Relaxed structures: GaSb

One point defect at a time was put into GaSb: Ga vacancy; Sb vacancy; Ga-on-Sb antisite. The perfect cell has 32 atoms. Its lattice was held, and the atoms relaxed.

A neutral Ga vacancy in GaSb (F-43m), 32-atom cell, relaxed in PBE (CP2K):
{"group": "I-43m", "cell": {"a": 12.489}, "sites": [["Ga", "6b", 0, 0, 0.5], ["Ga", "24g", 0.006, 0.244, 0.756], ["Sb", "8c", 0.1079, 0.1079, 0.8921], ["Sb", "24g", 0.126, 0.126, 0.3727]]}

A neutral Sb vacancy in GaSb (F-43m), 32-atom cell, relaxed in PBE (CP2K):
{"group": "I-43m", "cell": {"a": 12.489}, "sites": [["Ga", "8c", 0.0939, 0.0939, 0.0939], ["Ga", "24g", 0.1279, 0.3719, 0.3719], ["Sb", "6b", 0, 0, 0.5], ["Sb", "24g", 0.0037, 0.2429, 0.2429]]}

A neutral Ga-on-Sb antisite in GaSb (F-43m), 32-atom cell, relaxed in PBE (CP2K):
{"group": "I-43m", "cell": {"a": 12.489}, "sites": [["Ga", "2a", 0, 0, 0], ["Ga", "8c", 0.1161, 0.1161, 0.1161], ["Ga", "24g", 0.1233, 0.373, 0.373], ["Sb", "6b", 0, 0, 0.5], ["Sb", "24g", 0.0011, 0.2474, 0.7526]]}
